Relaxed structures: TaCoNi2

The crystal structure of TaCoNi2 was changed from Amm2 to I4/mmm or Pmmn. The composition was held, and the atoms and the lattice relaxed within each structure's symmetry.

TaCoNi2 (I4/mmm), relaxed in PBEsol (VASP):
{"group": "I4/mmm", "cell": {"a": 3.556, "c": 7.459}, "sites": [["Co", "2b", 0, 0, 0.5], ["Ni", "4d", 0, 0.5, 0.25], ["Ta", "2a", 0, 0, 0]]}

TaCoNi2 (Pmmn), relaxed in PBEsol (VASP):
{"group": "Pmmn", "origin": 2, "cell": {"a": 4.106, "b": 5.034, "c": 4.552}, "sites": [["Co", "2b", 0.25, 0.75, 0.186], ["Ni", "4e", 0.25, 0.0022, 0.6552], ["Ta", "2a", 0.25, 0.25, 0.1464]]}
